Relaxed structures: ZnSiN2

Hydrostatic pressure was applied to ZnSiN2. The atoms and the lattice relaxed at each pressure.

ZnSiN2 (P3m1), at 3 GPa, relaxed in r2SCAN (VASP):
{"group": "P3m1", "cell": {"a": 3.028, "c": 5.197}, "sites": [["N", "1a", 0, 0, 0.8365], ["N", "1c", "2/3", "1/3", 0.3962], ["Si", "1a", 0, 0, 0.521], ["Zn", "1c", "2/3", "1/3", 0.9962]]}

ZnSiN2 (P3m1), at 6 GPa, relaxed in r2SCAN (VASP):
{"group": "P3m1", "cell": {"a": 3.013, "c": 5.175}, "sites": [["N", "1a", 0, 0, 0.8366], ["N", "1c", "2/3", "1/3", 0.3957], ["Si", "1a", 0, 0, 0.5206], ["Zn", "1c", "2/3", "1/3", 0.9971]]}

ZnSiN2 (P3m1), at 6 GPa, relaxed in PBEsol (Quantum ESPRESSO):
{"group": "P3m1", "cell": {"a": 3.008, "c": 5.161}, "sites": [["N", "1a", 0, 0, 0.8384], ["N", "1c", "2/3", "1/3", 0.3938], ["Si", "1a", 0, 0, 0.5199], ["Zn", "1c", "2/3", "1/3", 0.998]]}

ZnSiN2 (P3m1), at 9 GPa, relaxed in r2SCAN (VASP):
{"group": "P3m1", "cell": {"a": 2.998, "c": 5.155}, "sites": [["N", "1a", 0, 0, 0.8366], ["N", "1c", "2/3", "1/3", 0.3951], ["Si", "1a", 0, 0, 0.5202], ["Zn", "1c", "2/3", "1/3", 0.998]]}

ZnSiN2 (P3m1), at 9 GPa, relaxed in PBEsol (Quantum ESPRESSO):
{"group": "P3m1", "cell": {"a": 2.994, "c": 5.142}, "sites": [["N", "1a", 0, 0, 0.8383], ["N", "1c", "2/3", "1/3", 0.3932], ["Si", "1a", 0, 0, 0.5195], ["Zn", "1c", "2/3", "1/3", 0.999]]}

ZnSiN2 (P3m1), at 12 GPa, relaxed in r2SCAN (VASP):
{"group": "P3m1", "cell": {"a": 2.985, "c": 5.137}, "sites": [["N", "1a", 0, 0, 0.8366], ["N", "1c", "2/3", "1/3", 0.3946], ["Si", "1a", 0, 0, 0.5198], ["Zn", "1c", "2/3", "1/3", 0.9989]]}

ZnSiN2 (P3m1), at 12 GPa, relaxed in PBEsol (Quantum ESPRESSO):
{"group": "P3m1", "cell": {"a": 2.979, "c": 5.124}, "sites": [["N", "1a", 0, 0, 0.8383], ["N", "1c", "2/3", "1/3", 0.3927], ["Si", "1a", 0, 0, 0.5191], ["Zn", "1c", "2/3", "1/3", 0.9999]]}
